Relaxed structures: BaSr2Hf3O9

In BaSr2Hf3O9, every Hf atom was replaced by Ti or Zr. Each began in the structure of BaSr2Hf3O9, and the atoms and the lattice relaxed within its symmetry.

BaSr2Hf3O9 (P4/mmm), relaxed in HSE06:
{"group": "P4/mmm", "cell": {"a": 4.138, "c": 12.413}, "sites": [["Ba", "1c", 0.5, 0.5, 0], ["Hf", "1b", 0, 0, 0.5], ["Hf", "2g", 0, 0, 0.1694], ["O", "1a", 0, 0, 0], ["O", "2e", 0, 0.5, 0.5], ["O", "2g", 0, 0, 0.3344], ["O", "4i", 0, 0.5, 0.1714], ["Sr", "2h", 0.5, 0.5, 0.3346]]}

BaSr2Hf3O9 (P4/mmm), relaxed in PBEsol:
{"group": "P4/mmm", "cell": {"a": 4.123, "c": 12.368}, "sites": [["Ba", "1c", 0.5, 0.5, 0], ["Hf", "1b", 0, 0, 0.5], ["Hf", "2g", 0, 0, 0.1692], ["O", "1a", 0, 0, 0], ["O", "2e", 0, 0.5, 0.5], ["O", "2g", 0, 0, 0.3343], ["O", "4i", 0, 0.5, 0.1712], ["Sr", "2h", 0.5, 0.5, 0.3345]]}

BaSr2Ti3O9 (P4/mmm), relaxed in HSE06:
{"group": "P4/mmm", "cell": {"a": 3.923, "c": 11.767}, "sites": [["Ba", "1c", 0.5, 0.5, 0], ["O", "1a", 0, 0, 0], ["O", "2e", 0, 0.5, 0.5], ["O", "2g", 0, 0, 0.3352], ["O", "4i", 0, 0.5, 0.1731], ["Sr", "2h", 0.5, 0.5, 0.3354], ["Ti", "1b", 0, 0, 0.5], ["Ti", "2g", 0, 0, 0.1711]]}

BaSr2Zr3O9 (P4/mmm), unstable to distortion according to a learned potential, relaxed in HSE06:
{"group": "P4/mmm", "cell": {"a": 4.155, "c": 12.466}, "sites": [["Ba", "1c", 0.5, 0.5, 0], ["O", "1a", 0, 0, 0], ["O", "2e", 0, 0.5, 0.5], ["O", "2g", 0, 0, 0.3344], ["O", "4i", 0, 0.5, 0.1715], ["Sr", "2h", 0.5, 0.5, 0.3346], ["Zr", "1b", 0, 0, 0.5], ["Zr", "2g", 0, 0, 0.1694]]}

BaSr2Ti3O9 (P4/mmm), held on the lattice of BaSr2Hf3O9, relaxed in HSE06:
{"group": "P4/mmm", "cell": {"a": 4.138, "c": 12.413}, "sites": [["Ba", "1c", 0.5, 0.5, 0], ["O", "1a", 0, 0, 0], ["O", "2e", 0, 0.5, 0.5], ["O", "2g", 0, 0, 0.3356], ["O", "4i", 0, 0.5, 0.1752], ["Sr", "2h", 0.5, 0.5, 0.3344], ["Ti", "1b", 0, 0, 0.5], ["Ti", "2g", 0, 0, 0.1743]]}

BaSr2Ti3O9 (P4/mmm), held on the lattice of BaSr2Hf3O9, relaxed in PBEsol:
{"group": "P4/mmm", "cell": {"a": 4.123, "c": 12.368}, "sites": [["Ba", "1c", 0.5, 0.5, 0], ["O", "1a", 0, 0, 0], ["O", "2e", 0, 0.5, 0.5], ["O", "2g", 0, 0, 0.3354], ["O", "4i", 0, 0.5, 0.1738], ["Sr", "2h", 0.5, 0.5, 0.3345], ["Ti", "1b", 0, 0, 0.5], ["Ti", "2g", 0, 0, 0.1728]]}

BaSr2Ti3O9 (P4/mmm), held on the lattice of BaSr2Hf3O9, relaxed in r2SCAN:
{"group": "P4/mmm", "cell": {"a": 4.138, "c": 12.413}, "sites": [["Ba", "1c", 0.5, 0.5, 0], ["O", "1a", 0, 0, 0], ["O", "2e", 0, 0.5, 0.5], ["O", "2g", 0, 0, 0.3357], ["O", "4i", 0, 0.5, 0.1748], ["Sr", "2h", 0.5, 0.5, 0.3348], ["Ti", "1b", 0, 0, 0.5], ["Ti", "2g", 0, 0, 0.1736]]}
